Computed properties of Ti3Pb (Pm-3m)

This crystal was derived from Pd3Sn (Pm-3m) by replacing Sn by Pb, then replacing Pd by Ti.

Method
Structure relaxed by r2SCAN in the program VASP. Also run on that structure: RPA@r2SCAN (VASP). Relaxed separately: PBEsol (VASP).

Computing times, on virtual CPUs of a shared AMD EPYC server
Method | k-points | One run
r2SCAN (VASP) | 9×9×9 | not given
PBEsol (VASP) | 9×9×9 | not given
v2-sregTM (VASP) | 9×9×9 | not given
r2SCAN+rVV10 (VASP) | 9×9×9 | not given
HSE06 (our DFT code) | 5×5×5 | 49 s on 1 CPU
HSEsol (our DFT code) | 5×5×5 | 45 s on 1 CPU
RPA@r2SCAN (VASP) | n/a | not given
PBEsol+DMFT (w2dynamics) | 16×16×16 | not given
One run is the wall time to compute the 4-atom cell from scratch, at fixed geometry with those k-points, plus any analysis of its bands, orbitals and charges, which differs between methods. The RPA's time for a cell covers about twenty starts of its program, on the primitive cell and several k-meshes, which count as one run. DMFT's k-points and times are for primitive cells, which can have fewer atoms, and one run covers its bands and all the iterations of its loop.

The RPA's numerical error is about 5 meV per atom in a crystal with a clear gap and 15 in one without, or at times three times that, so it doesn't resolve smaller differences. Optical values are for the mean permittivity over polarisations, from direct transitions, broadened by 0.1 eV or more, and lack excitons, local fields and phonons. They have a k-mesh of their own (24×24×24), which can leave them a few per cent off. Free electrons have Gaussian fillings of 0.2 eV here, and an assumed damping of 0.1 eV. In tests on known metals, the reflectance of orange or red light was typically 5 points off, but up to 30 in coloured ones such as copper and gold. In tests on known crystals, the index and extinction at 193 nm were typically 0.1 off, and at times 0.6.

Structure
data_Ti3Pb
_symmetry_space_group_name_H-M 'Pm-3m'
_symmetry_Int_Tables_number 221
_cell_length_a 4.2
_cell_length_b 4.2
_cell_length_c 4.2
_cell_angle_alpha 90
_cell_angle_beta 90
_cell_angle_gamma 90
loop_
_atom_site_label
_atom_site_fract_x
_atom_site_fract_y
_atom_site_fract_z
Ti1 0 0.5 0.5
Pb1 0 0 0

Properties
Property | r2SCAN | PBEsol | RPA@r2SCAN
Formation energy (eV/atom) | −0.092 | −0.080 | −0.091
Volume per atom (Å³) | 18.52 | 17.90 | n/a
Reflectance at 589 nm (%) | 55.6 | 62.7 | n/a
Refractive index at 589 nm | 3.09 | 2.90 | n/a
Extinction coefficient at 193 nm | 2.62 | 2.63 | n/a
Bulk modulus (GPa) | n/a | 117 | n/a

It has no band gap in r2SCAN, and the states at the Fermi level are mainly Ti d. The force field EAM disagrees on the volume per atom, giving 21.80 Å³. Dynamical mean-field theory (PBEsol+DMFT in w2dynamics; U = 3.7 eV and J = 0.57 eV on Ti d) describes the paramagnet at 600 K. Such results depend on U and J. The paramagnet is a Fermi liquid. It has a mass enhancement of 1.4 and no large unscreened d moment.

Stability
At 0 K, PBEsol finds no imaginary vibration at the zone centre.